LaAlPAs (Pmm2)

This crystal was modelled from InAlPAs (Pmm2; itself made from InP by substitution) by replacing In by La.

How was it computed?
The geometry is from PBEsol (VASP, 450 eV cutoff) under symmetry constraints. Single-point runs followed with the hybrid HSE06@PBE (GPAW). Values from the machine-learned potential PET-MAD-S 1.6 follow a separate relaxation.

Computing times, on virtual CPUs of a shared server
Method | k-points | One run
PBEsol (VASP) | 7×7×2 | not given
HSE06@PBE (GPAW) | 4×4×1 | 6.1 min on 4 CPUs
PET-MAD-S 1.6 | n/a | under 1 s on 1 CPU
One run is the wall time to compute the 12-atom cell from scratch, at fixed geometry with those k-points, plus any analysis of its bands, orbitals and charges, which differs between methods.

A machine-learned potential finds that this structure, once disturbed, distorts and gains at least 235 meV per atom. The formation energy's elemental references include orthorhombic P.

Where are the atoms?
{"space_group": "Pmm2 (No. 25)", "abc_angstrom": [4.153, 4.182, 19.316], "angles": [90, 90, 90], "sites": [["Al", "1d", 0.5, 0.5, 0.5346], ["Al", "1a", 0, 0, 0.6638], ["Al", "1d", 0.5, 0.5, 0.7934], ["P", "1b", 0, 0.5, 0.4698], ["P", "1c", 0.5, 0, 0.5994], ["P", "1b", 0, 0.5, 0.7277], ["As", "1c", 0.5, 0, 0.2707], ["As", "1c", 0.5, 0, 0.8635], ["As", "1b", 0, 0.5, 0.0679], ["La", "1a", 0, 0, 0.9672], ["La", "1d", 0.5, 0.5, 0.1697], ["La", "1a", 0, 0, 0.3723]]}

What is known of its stability?
At 0 K, PET-MAD-S 1.6 finds it unstable, with imaginary vibration at the zone centre (down to 45i cm⁻¹).

What does the calculation predict?
Band gap (eV): PBEsol gives 0.24, HSE06@PBE gives 0.84
Formation energy (eV/atom): PBEsol gives −0.637, PET-MAD-S 1.6 gives −0.831
Volume per atom (Å³): PBEsol gives 27.96, PET-MAD-S 1.6 gives 28.74

The PBEsol gap is so narrow that the bands may be crossed or inverted.